Relaxed structures: WN

One point defect at a time was put into WN: W vacancy; C interstitial. The perfect cell has 36 atoms. Its lattice was held, and the atoms relaxed.

A neutral W vacancy in WN (P-6m2), 36-atom cell, relaxed in r2SCAN (VASP):
{"group": "R3m", "cell": {"a": 8.58, "c": 17.365}, "sites": [["N", "9b", 0.1073, 0.5536, 0.8349], ["N", "9b", 0.1075, 0.5537, 0.663], ["N", "9b", 0.1092, 0.5546, 0.4989], ["N", "9b", 0.1093, 0.5547, 0.3359], ["N", "9b", 0.1094, 0.2187, 0.3306], ["N", "9b", 0.1102, 0.2203, 0.5037], ["W", "3a", 0, 0, 0.241], ["W", "3a", 0, 0, 0.4121], ["W", "3a", 0, 0, 0.5841], ["W", "3a", 0, 0, 0.7517], ["W", "3a", 0, 0, 0.9226], ["W", "18c", 0.0003, 0.332, 0.4171], ["W", "18c", 0.0006, 0.3347, 0.9169]]}

A neutral C interstitial in WN (P-6m2), 36-atom cell, relaxed in r2SCAN (VASP):
{"group": "R3m", "cell": {"a": 8.58, "c": 17.365}, "sites": [["C", "3a", 0, 0, 0.1467], ["N", "3a", 0, 0, 0.0704], ["N", "3a", 0, 0, 0.2876], ["N", "3a", 0, 0, 0.4445], ["N", "3a", 0, 0, 0.6116], ["N", "3a", 0, 0, 0.7751], ["N", "3a", 0, 0, 0.9305], ["N", "18c", 0.0001, 0.3293, 0.1104], ["N", "18c", 0.0093, 0.3386, 0.277], ["W", "9b", 0.2137, 0.4274, 0.6863], ["W", "9b", 0.2152, 0.1076, 0.5271], ["W", "9b", 0.2162, 0.4324, 0.8696], ["W", "9b", 0.2196, 0.4391, 0.5242], ["W", "9b", 0.2201, 0.4402, 0.3612], ["W", "9b", 0.2208, 0.4415, 0.0289]]}

A neutral C interstitial in WN (P-6m2), 36-atom cell, relaxed in PBE (VASP):
{"group": "R3m", "cell": {"a": 8.614, "c": 17.441}, "sites": [["C", "3a", 0, 0, 0.1466], ["N", "3a", 0, 0, 0.0704], ["N", "3a", 0, 0, 0.288], ["N", "3a", 0, 0, 0.4453], ["N", "3a", 0, 0, 0.6104], ["N", "3a", 0, 0, 0.7749], ["N", "3a", 0, 0, 0.9305], ["N", "18c", 0.0042, 0.3371, 0.7771], ["N", "18c", 0.0091, 0.3384, 0.2771], ["W", "9b", 0.2139, 0.4279, 0.6862], ["W", "9b", 0.2163, 0.4327, 0.8696], ["W", "9b", 0.2166, 0.1083, 0.5273], ["W", "9b", 0.2199, 0.4398, 0.5238], ["W", "9b", 0.2203, 0.4407, 0.3609], ["W", "9b", 0.2211, 0.4422, 0.0294]]}
